Relaxed structures: CaCuBN

One point defect at a time was put into CaCuBN: B vacancy; Cu vacancy. The perfect cell has 32 atoms. Its lattice was held, and the atoms relaxed.

CaCuBN (P4/nmm), relaxed in r2SCAN:
{"group": "P4/nmm", "origin": 2, "cell": {"a": 3.514, "c": 7.911}, "sites": [["B", "2c", 0.25, 0.25, 0.8252], ["Ca", "2c", 0.25, 0.25, 0.3463], ["Cu", "2a", 0.25, 0.75, 0], ["N", "2c", 0.25, 0.25, 0.6528]]}

CaCuBN (P4/nmm), relaxed in r2SCAN+D3(BJ):
{"group": "P4/nmm", "origin": 2, "cell": {"a": 3.493, "c": 7.865}, "sites": [["B", "2c", 0.25, 0.25, 0.8254], ["Ca", "2c", 0.25, 0.25, 0.3463], ["Cu", "2a", 0.25, 0.75, 0], ["N", "2c", 0.25, 0.25, 0.6523]]}

A neutral B vacancy in CaCuBN (P4/nmm), 32-atom cell, relaxed in r2SCAN:
{"group": "I4mm", "cell": {"a": 7.028, "c": 15.821}, "sites": [["B", "2a", 0, 0, 0.9107], ["B", "4b", 0, 0.5, 0.4138], ["B", "8c", 0.2466, 0.2466, 0.0854], ["Ca", "2a", 0, 0, 0.1743], ["Ca", "2a", 0, 0, 0.6748], ["Ca", "4b", 0, 0.5, 0.1739], ["Ca", "8c", 0.2397, 0.2397, 0.327], ["Cu", "8d", 0, 0.2498, 0.999], ["Cu", "8d", 0, 0.2508, 0.5044], ["N", "2a", 0, 0, 0.3203], ["N", "2a", 0, 0, 0.8259], ["N", "4b", 0, 0.5, 0.3284], ["N", "8c", 0.2474, 0.2474, 0.6713]]}

A neutral B vacancy in CaCuBN (P4/nmm), 32-atom cell, relaxed in PBEsol:
{"group": "I4mm", "cell": {"a": 6.981, "c": 15.672}, "sites": [["B", "2a", 0, 0, 0.9114], ["B", "4b", 0, 0.5, 0.4144], ["B", "8c", 0.2473, 0.2473, 0.0848], ["Ca", "2a", 0, 0, 0.1747], ["Ca", "2a", 0, 0, 0.6745], ["Ca", "4b", 0, 0.5, 0.1735], ["Ca", "8c", 0.2408, 0.2408, 0.3273], ["Cu", "8d", 0, 0.2496, 0.9988], ["Cu", "8d", 0, 0.2505, 0.5037], ["N", "2a", 0, 0, 0.3229], ["N", "2a", 0, 0, 0.8253], ["N", "4b", 0, 0.5, 0.3277], ["N", "8c", 0.2478, 0.2478, 0.6721]]}

A neutral B vacancy in CaCuBN (P4/nmm), 32-atom cell, relaxed in r2SCAN+D3(BJ):
{"group": "I4mm", "cell": {"a": 6.987, "c": 15.731}, "sites": [["B", "2a", 0, 0, 0.9106], ["B", "4b", 0, 0.5, 0.4137], ["B", "8c", 0.2464, 0.2464, 0.0854], ["Ca", "2a", 0, 0, 0.1749], ["Ca", "2a", 0, 0, 0.6745], ["Ca", "4b", 0, 0.5, 0.1738], ["Ca", "8c", 0.2404, 0.2404, 0.3271], ["Cu", "8d", 0, 0.25, 0.9989], ["Cu", "8d", 0, 0.2501, 0.5039], ["N", "2a", 0, 0, 0.3222], ["N", "2a", 0, 0, 0.8254], ["N", "4b", 0, 0.5, 0.3279], ["N", "8c", 0.2476, 0.2476, 0.6718]]}

A neutral Cu vacancy in CaCuBN (P4/nmm), 32-atom cell, relaxed in r2SCAN:
{"group": "I-4m2", "cell": {"a": 7.028, "c": 15.821}, "sites": [["B", "8i", 0, 0.2508, 0.5887], ["B", "8i", 0, 0.275, 0.0875], ["Ca", "8i", 0, 0.2448, 0.3262], ["Ca", "8i", 0, 0.2509, 0.8285], ["Cu", "2b", 0, 0, 0.5], ["Cu", "4f", 0, 0.5, 0.501], ["Cu", "8g", 0.2475, 0.2475, 0], ["N", "8i", 0, 0.2472, 0.1718], ["N", "8i", 0, 0.2497, 0.6751]]}

A neutral Cu vacancy in CaCuBN (P4/nmm), 32-atom cell, relaxed in PBEsol:
{"group": "I-4m2", "cell": {"a": 6.981, "c": 15.672}, "sites": [["B", "8i", 0, 0.2513, 0.5879], ["B", "8i", 0, 0.2744, 0.087], ["Ca", "8i", 0, 0.2452, 0.3266], ["Ca", "8i", 0, 0.2507, 0.8284], ["Cu", "2b", 0, 0, 0.5], ["Cu", "4f", 0, 0.5, 0.5012], ["Cu", "8g", 0.2461, 0.2461, 0], ["N", "8i", 0, 0.2467, 0.1725], ["N", "8i", 0, 0.2498, 0.6754]]}

A neutral Cu vacancy in CaCuBN (P4/nmm), 32-atom cell, relaxed in r2SCAN+D3(BJ):
{"group": "I-4m2", "cell": {"a": 6.987, "c": 15.731}, "sites": [["B", "8i", 0, 0.2509, 0.5885], ["B", "8i", 0, 0.2742, 0.0874], ["Ca", "8i", 0, 0.2449, 0.3264], ["Ca", "8i", 0, 0.2508, 0.8284], ["Cu", "2b", 0, 0, 0.5], ["Cu", "4f", 0, 0.5, 0.5011], ["Cu", "8g", 0.2463, 0.2463, 0], ["N", "8i", 0, 0.247, 0.1721], ["N", "8i", 0, 0.2498, 0.6753]]}
